Relaxed structures: VPd3Au12

In VPd3Au12, one Pd atom in 6 (site 2 of 2) was replaced by Co, Cu or Zn. All runs used one cell of 32 atoms, in which the atoms and the lattice relaxed.

VPd3Au12 (P4/mmm), spin-polarized, relaxed in r2SCAN:
{"group": "P4/mmm", "cell": {"a": 4.052, "c": 16.425}, "sites": [["Au", "1c", 0.5, 0.5, 0], ["Au", "1d", 0.5, 0.5, 0.5], ["Au", "2h", 0.5, 0.5, 0.2506], ["Au", "4i", 0, 0.5, 0.1245], ["Au", "4i", 0, 0.5, 0.3754], ["Pd", "1b", 0, 0, 0.5], ["Pd", "2g", 0, 0, 0.2505], ["V", "1a", 0, 0, 0]]}

VPd3Au12 (P4/mmm), spin-polarized, relaxed in PBEsol:
{"group": "P4/mmm", "cell": {"a": 4.023, "c": 16.155}, "sites": [["Au", "1c", 0.5, 0.5, 0], ["Au", "1d", 0.5, 0.5, 0.5], ["Au", "2h", 0.5, 0.5, 0.2503], ["Au", "4i", 0, 0.5, 0.124], ["Au", "4i", 0, 0.5, 0.3752], ["Pd", "1b", 0, 0, 0.5], ["Pd", "2g", 0, 0, 0.2502], ["V", "1a", 0, 0, 0]]}

Co substituting for Pd (site 2 of 2) in VPd3Au12 (P4/mmm), 1 in 6, spin-polarized, relaxed in r2SCAN:
{"group": "I4mm", "cell": {"a": 5.721, "c": 32.873}, "sites": [["Au", "4b", 0, 0.5, 0.0005], ["Au", "4b", 0, 0.5, 0.1251], ["Au", "4b", 0, 0.5, 0.2496], ["Au", "4b", 0, 0.5, 0.3747], ["Au", "8c", 0.2482, 0.2482, 0.0629], ["Au", "8c", 0.2482, 0.2482, 0.187], ["Au", "8c", 0.2498, 0.2498, 0.8122], ["Au", "8c", 0.2499, 0.2499, 0.4379], ["Co", "2a", 0, 0, 0.1261], ["Pd", "2a", 0, 0, 0.2498], ["Pd", "2a", 0, 0, 0.3747], ["Pd", "2a", 0, 0, 0.6253], ["Pd", "2a", 0, 0, 0.7494], ["Pd", "2a", 0, 0, 0.8748], ["V", "2a", 0, 0, 0.0001], ["V", "2a", 0, 0, 0.5002]]}

Co substituting for Pd (site 2 of 2) in VPd3Au12 (P4/mmm), 1 in 6, spin-polarized, relaxed in PBEsol:
{"group": "I4mm", "cell": {"a": 5.689, "c": 32.185}, "sites": [["Au", "4b", 0, 0.5, 0.0007], ["Au", "4b", 0, 0.5, 0.125], ["Au", "4b", 0, 0.5, 0.2494], ["Au", "4b", 0, 0.5, 0.3749], ["Au", "8c", 0.2475, 0.2475, 0.0629], ["Au", "8c", 0.2476, 0.2476, 0.1866], ["Au", "8c", 0.2497, 0.2497, 0.8122], ["Au", "8c", 0.2499, 0.2499, 0.4383], ["Co", "2a", 0, 0, 0.1257], ["Pd", "2a", 0, 0, 0.2498], ["Pd", "2a", 0, 0, 0.3748], ["Pd", "2a", 0, 0, 0.6251], ["Pd", "2a", 0, 0, 0.7491], ["Pd", "2a", 0, 0, 0.875], ["V", "2a", 0, 0, 0.0002], ["V", "2a", 0, 0, 0.5003]]}

Cu substituting for Pd (site 2 of 2) in VPd3Au12 (P4/mmm), 1 in 6, spin-polarized, relaxed in r2SCAN:
{"group": "I4mm", "cell": {"a": 5.718, "c": 32.85}, "sites": [["Au", "4b", 0, 0.5, 0.0006], ["Au", "4b", 0, 0.5, 0.1251], ["Au", "4b", 0, 0.5, 0.2495], ["Au", "4b", 0, 0.5, 0.3747], ["Au", "8c", 0.2479, 0.2479, 0.063], ["Au", "8c", 0.2481, 0.2481, 0.1868], ["Au", "8c", 0.2499, 0.2499, 0.8121], ["Au", "8c", 0.2499, 0.2499, 0.438], ["Cu", "2a", 0, 0, 0.1264], ["Pd", "2a", 0, 0, 0.2495], ["Pd", "2a", 0, 0, 0.3747], ["Pd", "2a", 0, 0, 0.6253], ["Pd", "2a", 0, 0, 0.7492], ["Pd", "2a", 0, 0, 0.8748], ["V", "2a", 0, 0, 0.0002], ["V", "2a", 0, 0, 0.5004]]}

Cu substituting for Pd (site 2 of 2) in VPd3Au12 (P4/mmm), 1 in 6, spin-polarized, relaxed in PBEsol:
{"group": "I4mm", "cell": {"a": 5.675, "c": 32.329}, "sites": [["Au", "4b", 0, 0.5, 0.0005], ["Au", "4b", 0, 0.5, 0.125], ["Au", "4b", 0, 0.5, 0.2495], ["Au", "4b", 0, 0.5, 0.3749], ["Au", "8c", 0.248, 0.248, 0.0627], ["Au", "8c", 0.2482, 0.2482, 0.1868], ["Au", "8c", 0.2498, 0.2498, 0.8122], ["Au", "8c", 0.2499, 0.2499, 0.4383], ["Cu", "2a", 0, 0, 0.1261], ["Pd", "2a", 0, 0, 0.2497], ["Pd", "2a", 0, 0, 0.3748], ["Pd", "2a", 0, 0, 0.6252], ["Pd", "2a", 0, 0, 0.7493], ["Pd", "2a", 0, 0, 0.875], ["V", "2a", 0, 0, 0], ["V", "2a", 0, 0, 0.5003]]}

Zn substituting for Pd (site 2 of 2) in VPd3Au12 (P4/mmm), 1 in 6, spin-polarized, relaxed in r2SCAN:
{"group": "I4mm", "cell": {"a": 5.731, "c": 32.824}, "sites": [["Au", "4b", 0, 0.5, 0.0002], ["Au", "4b", 0, 0.5, 0.125], ["Au", "4b", 0, 0.5, 0.2498], ["Au", "4b", 0, 0.5, 0.3748], ["Au", "8c", 0.2485, 0.2485, 0.0625], ["Au", "8c", 0.2487, 0.2487, 0.1872], ["Au", "8c", 0.2499, 0.2499, 0.4379], ["Au", "8c", 0.2499, 0.2499, 0.8122], ["Pd", "2a", 0, 0, 0.2497], ["Pd", "2a", 0, 0, 0.3747], ["Pd", "2a", 0, 0, 0.6254], ["Pd", "2a", 0, 0, 0.7494], ["Pd", "2a", 0, 0, 0.8748], ["V", "2a", 0, 0, 0.5], ["V", "2a", 0, 0, 0.9998], ["Zn", "2a", 0, 0, 0.1271]]}

Zn substituting for Pd (site 2 of 2) in VPd3Au12 (P4/mmm), 1 in 6, spin-polarized, relaxed in PBEsol:
{"group": "I4mm", "cell": {"a": 5.693, "c": 32.265}, "sites": [["Au", "4b", 0, 0.5, 0.0002], ["Au", "4b", 0, 0.5, 0.1248], ["Au", "4b", 0, 0.5, 0.2499], ["Au", "4b", 0, 0.5, 0.375], ["Au", "8c", 0.2486, 0.2486, 0.0621], ["Au", "8c", 0.2488, 0.2488, 0.1872], ["Au", "8c", 0.2499, 0.2499, 0.4382], ["Au", "8c", 0.2499, 0.2499, 0.8124], ["Pd", "2a", 0, 0, 0.2498], ["Pd", "2a", 0, 0, 0.3748], ["Pd", "2a", 0, 0, 0.6252], ["Pd", "2a", 0, 0, 0.7496], ["Pd", "2a", 0, 0, 0.875], ["V", "2a", 0, 0, 0.4999], ["V", "2a", 0, 0, 0.9997], ["Zn", "2a", 0, 0, 0.1267]]}
